Relaxed structures: LaGaO3

In LaGaO3, one Ga atom in 8 was replaced by Cr or Ag. All runs used one cell of 40 atoms, in which the atoms and the lattice relaxed.

Cr substituting for Ga in LaGaO3 (R-3c), 1 in 8, spin-polarized, relaxed in HSE06:
{"group": "R-3", "cell": {"a": 11.052, "c": 13.311}, "sites": [["Cr", "3a", 0, 0, 0], ["Ga", "3b", 0, 0, 0.5], ["Ga", "9d", 0, 0.5, 0.5], ["Ga", "9e", 0, 0.5, 0], ["La", "6c", 0, 0, 0.2498], ["La", "18f", 0.0001, 0.4999, 0.7499], ["O", "18f", 0.0002, 0.7181, 0.7499], ["O", "18f", 0.0002, 0.7821, 0.2497], ["O", "18f", 0.051, 0.8842, 0.9168], ["O", "18f", 0.0515, 0.1667, 0.4166]]}

Cr substituting for Ga in LaGaO3 (R-3c), 1 in 8, spin-polarized, relaxed in PBEsol:
{"group": "R-3", "cell": {"a": 11.039, "c": 13.255}, "sites": [["Cr", "3a", 0, 0, 0], ["Ga", "3b", 0, 0, 0.5], ["Ga", "9d", 0, 0.5, 0.5], ["Ga", "9e", 0, 0.5, 0], ["La", "6c", 0, 0, 0.2492], ["La", "18f", 0.0005, 0.5001, 0.7498], ["O", "18f", 0.0002, 0.2824, 0.2495], ["O", "18f", 0.0003, 0.2178, 0.7499], ["O", "18f", 0.0505, 0.1667, 0.4166], ["O", "18f", 0.0508, 0.8845, 0.9171]]}

Cr substituting for Ga in LaGaO3 (R-3c), 1 in 8, spin-polarized, relaxed in r2SCAN:
{"group": "R-3", "cell": {"a": 11.063, "c": 13.343}, "sites": [["Cr", "3a", 0, 0, 0], ["Ga", "3b", 0, 0, 0.5], ["Ga", "9d", 0, 0.5, 0.5], ["Ga", "9e", 0, 0.5, 0], ["La", "6c", 0, 0, 0.2495], ["La", "18f", 0.0001, 0.5002, 0.2501], ["O", "18f", 0.0003, 0.7806, 0.2496], ["O", "18f", 0.0003, 0.7197, 0.7498], ["O", "18f", 0.0523, 0.8853, 0.9167], ["O", "18f", 0.0533, 0.1667, 0.4166]]}

Cr substituting for Ga in LaGaO3 (R-3c), 1 in 8, spin-polarized, relaxed in r2SCAN+rVV10:
{"group": "R-3", "cell": {"a": 11.031, "c": 13.3}, "sites": [["Cr", "3a", 0, 0, 0], ["Ga", "3b", 0, 0, 0.5], ["Ga", "9d", 0, 0.5, 0.5], ["Ga", "9e", 0, 0.5, 0], ["La", "6c", 0, 0, 0.2494], ["La", "18f", 0.0002, 0.5002, 0.2502], ["O", "18f", 0.0003, 0.7801, 0.2495], ["O", "18f", 0.0005, 0.7204, 0.7496], ["O", "18f", 0.0527, 0.8858, 0.9167], ["O", "18f", 0.054, 0.1668, "5/12"]]}

Ag substituting for Ga in LaGaO3 (R-3c), 1 in 8, spin-polarized, relaxed in HSE06:
{"group": "R-3", "cell": {"a": 11.132, "c": 13.392}, "sites": [["Ag", "3a", 0, 0, 0], ["Ga", "3b", 0, 0, 0.5], ["Ga", "9d", 0, 0.5, 0.5], ["Ga", "9e", 0, 0.5, 0], ["La", "6c", 0, 0, 0.2455], ["La", "18f", 0.0088, 0.502, 0.2518], ["O", "18f", 0.0069, 0.7876, 0.2438], ["O", "18f", 0.0085, 0.7214, 0.7407], ["O", "18f", 0.0404, 0.8667, 0.9119], ["O", "18f", 0.0611, 0.1676, 0.4177]]}

Ag substituting for Ga in LaGaO3 (R-3c), 1 in 8, spin-polarized, relaxed in PBEsol:
{"group": "R-3", "cell": {"a": 11.131, "c": 13.33}, "sites": [["Ag", "3a", 0, 0, 0], ["Ga", "3b", 0, 0, 0.5], ["Ga", "9d", 0, 0.5, 0.5], ["Ga", "9e", 0, 0.5, 0], ["La", "6c", 0, 0, 0.2453], ["La", "18f", 0.0091, 0.5022, 0.2518], ["O", "18f", 0.0072, 0.7885, 0.2435], ["O", "18f", 0.0085, 0.7208, 0.7407], ["O", "18f", 0.0395, 0.8651, 0.912], ["O", "18f", 0.0604, 0.1675, 0.4176]]}

Ag substituting for Ga in LaGaO3 (R-3c), 1 in 8, spin-polarized, relaxed in r2SCAN:
{"group": "R-3", "cell": {"a": 11.153, "c": 13.41}, "sites": [["Ag", "3a", 0, 0, 0], ["Ga", "3b", 0, 0, 0.5], ["Ga", "9d", 0, 0.5, 0.5], ["Ga", "9e", 0, 0.5, 0], ["La", "6c", 0, 0, 0.2464], ["La", "18f", 0.0085, 0.5021, 0.2516], ["O", "18f", 0.007, 0.7866, 0.2437], ["O", "18f", 0.0077, 0.7222, 0.7412], ["O", "18f", 0.0422, 0.867, 0.9122], ["O", "18f", 0.0619, 0.1672, 0.4174]]}

Ag substituting for Ga in LaGaO3 (R-3c), 1 in 8, spin-polarized, relaxed in r2SCAN+rVV10:
{"group": "R-3", "cell": {"a": 11.12, "c": 13.365}, "sites": [["Ag", "3a", 0, 0, 0], ["Ga", "3b", 0, 0, 0.5], ["Ga", "9d", 0, 0.5, 0.5], ["Ga", "9e", 0, 0.5, 0], ["La", "6c", 0, 0, 0.2464], ["La", "18f", 0.0085, 0.5021, 0.2515], ["O", "18f", 0.0071, 0.786, 0.2436], ["O", "18f", 0.0076, 0.7227, 0.7413], ["O", "18f", 0.0426, 0.8675, 0.9123], ["O", "18f", 0.0625, 0.1671, 0.4173]]}
